PbPTe3 (R-3)

The starting structure is that of SnPS3 (R-3), with S replaced by Te and Sn replaced by Pb.

How was it computed?
We optimised the atoms and lattice with plane-wave r2SCAN+rVV10 in VASP, keeping the symmetry. We then ran the hybrid HSE06@PBE (GPAW) and LDA (GPAW) on the result. For comparison we relaxed it with rev-vdW-DF2 (Quantum ESPRESSO).

Computing times, on virtual CPUs of a shared Intel Xeon server
Method | k-points | One run
r2SCAN+rVV10 (VASP) | 4×4×4 | not given
rev-vdW-DF2 (Quantum ESPRESSO) | 4×4×4 | not given
LDA (GPAW) | 4×4×4 | 4 min on 2 CPUs
rSCAN (VASP) | 4×4×4 | not given
HSE06@PBE (GPAW) | 2×2×2 | 1.7 min on 2 CPUs
One run is the wall time to compute the 10-atom cell from scratch, at fixed geometry with those k-points, plus any analysis of its bands, orbitals and charges, which differs between methods.

Spin-orbit coupling is left out of the properties listed below, though the crystal holds Pb and Te. The formation energy's elemental references include orthorhombic P.

What does the calculation predict?
Property | Method and value
Band gap (eV) | r2SCAN+rVV10 gives 1.12, HSE06@PBE gives 1.35, rev-vdW-DF2 gives 0.46, LDA gives 0.82
Formation energy (eV/atom) | r2SCAN+rVV10 gives −0.122, rev-vdW-DF2 gives −0.054
Volume per atom (Å³) | r2SCAN+rVV10 gives 33.97, rev-vdW-DF2 gives 32.88
Harmonic-mean electron mass (m_e) | r2SCAN+rVV10 gives 0.401
Harmonic-mean hole mass (m_e) | r2SCAN+rVV10 gives 0.42, LDA gives 0.37

In r2SCAN+rVV10 the valence edge is mainly Te p. Local-orbital LDA in the program CP2K disagrees on the harmonic-mean electron mass, giving 0.292 m_e.

Where are the atoms?
data_PbPTe3
_symmetry_space_group_name_H-M 'R-3'
_symmetry_Int_Tables_number 148
_cell_length_a 7.458
_cell_length_b 7.458
_cell_length_c 21.157
_cell_angle_alpha 90
_cell_angle_beta 90
_cell_angle_gamma 120
loop_
_atom_site_label
_atom_site_fract_x
_atom_site_fract_y
_atom_site_fract_z
P1 0 0 0.4465
Te1 0.0554 0.3282 0.0764
Pb1 0 0 0.187